Relaxed structures from a DFT study of InP (F-43m) with C on 3.12% of the In sites (6.1×10²⁰ cm⁻³); periodic array of neutral dopants, at the undoped r2SCAN+rVV10 lattice

They can include metastable forms, forms that only their symmetry keeps from distorting, and reference structures, such as a clean host or a free molecule. Many lattices were held, and may come from another functional.

A doped cell (1 C, 31 In and 32 P atoms), relaxed in r2SCAN on the undoped crystal's lattice:
64
Lattice="11.7714 0 0 0 11.7714 0 0 0 11.7714" pbc="T T T"
C 0 0 0
In 5.886 0 0
In 8.93 2.841 0.011
In 0 5.886 0
In 5.886 5.886 0
In 2.841 8.93 0.011
P 1.168 1.168 1.168
P 10.604 10.604 1.168
P 4.365 4.365 1.445
P 7.407 7.407 1.445
P 7.359 1.468 1.468
P 10.303 4.413 1.468
P 1.468 7.359 1.468
P 4.413 10.303 1.468
In 8.93 0.011 2.841
In 11.76 2.841 2.841
In 0.011 8.93 2.841
In 2.841 11.76 2.841
In 5.869 2.939 2.939
In 2.939 5.869 2.939
In 8.832 5.902 2.939
In 5.902 8.832 2.939
P 4.365 1.445 4.365
P 10.303 1.468 4.413
P 1.445 4.365 4.365
P 7.361 4.41 4.41
P 4.41 7.361 4.41
P 10.327 7.407 4.365
P 1.468 10.303 4.413
P 7.407 10.327 4.365
In 0 0 5.886
In 5.886 0 5.886
In 2.939 2.939 5.869
In 8.832 2.939 5.902
In 0 5.886 5.886
In 5.886 5.886 5.886
In 2.939 8.832 5.902
In 8.832 8.832 5.869
P 7.407 1.445 7.407
P 1.468 1.468 7.359
P 4.41 4.41 7.361
P 10.327 4.365 7.407
P 1.445 7.407 7.407
P 7.361 7.361 7.361
P 4.365 10.327 7.407
P 10.303 10.303 7.359
In 5.902 2.939 8.832
In 2.939 5.902 8.832
In 8.832 5.869 8.832
In 5.869 8.832 8.832
In 2.841 0.011 8.93
In 0.011 2.841 8.93
In 11.76 8.93 8.93
In 8.93 11.76 8.93
P 4.413 1.468 10.303
P 1.468 4.413 10.303
P 7.407 4.365 10.327
P 4.365 7.407 10.327
P 10.303 7.359 10.303
P 7.359 10.303 10.303
P 10.604 1.168 10.604
P 1.168 10.604 10.604
In 2.841 2.841 11.76
In 8.93 8.93 11.76

A doped cell (1 C, 31 In and 32 P atoms, net moment 1 μB), relaxed in r2SCAN on the undoped crystal's lattice:
64
Lattice="11.7714 0 0 0 11.7714 0 0 0 11.7714" pbc="T T T"
In 8.983 2.829 0.049
In 2.83 8.983 0.05
In 8.856 8.857 0.138
P 1.258 1.258 1.017
P 10.397 10.398 1.374
P 7.407 1.438 1.488
P 4.374 4.374 1.464
P 10.321 4.459 1.45
P 7.321 7.321 1.493
P 1.438 7.407 1.488
P 4.461 10.32 1.451
In 11.723 2.829 2.789
In 2.829 11.722 2.787
In 5.889 2.912 2.918
In 2.911 5.888 2.917
In 11.634 8.857 2.915
In 8.856 11.634 2.916
In 8.806 5.862 2.965
In 5.863 8.805 2.966
P 4.354 1.427 4.326
P 1.427 4.355 4.327
P 10.284 1.438 4.365
P 7.343 4.373 4.428
P 4.372 7.342 4.428
P 10.279 7.321 4.45
P 1.437 10.284 4.365
P 7.321 10.278 4.451
In 0.028 0.028 5.84
In 2.968 2.968 5.816
In 5.862 0.008 5.91
In 8.853 2.912 5.882
In 0.006 5.861 5.91
In 5.89 5.89 5.881
In 8.807 8.805 5.909
In 2.911 8.854 5.883
P 1.504 1.503 7.302
P 10.321 10.321 7.311
P 7.445 1.428 7.417
P 4.421 4.422 7.35
P 10.307 4.374 7.397
P 7.343 7.342 7.399
P 1.426 7.445 7.417
P 4.374 10.308 7.398
In 2.93 0.074 8.842
In 0.073 2.929 8.842
In 5.955 2.968 8.804
In 2.967 5.955 8.804
In 8.854 5.889 8.86
In 5.889 8.853 8.86
In 11.721 8.983 8.942
In 8.984 11.722 8.942
P 4.469 1.504 10.268
P 7.445 4.355 10.345
P 1.503 4.469 10.268
P 4.354 7.445 10.344
P 10.283 7.407 10.334
P 7.407 10.284 10.334
P 10.754 1.259 10.513
P 1.259 10.754 10.513
C 0.419 0.418 11.352
In 5.931 0.028 11.744
In 2.929 2.93 11.698
In 0.028 5.931 11.744
In 5.862 5.862 11.764
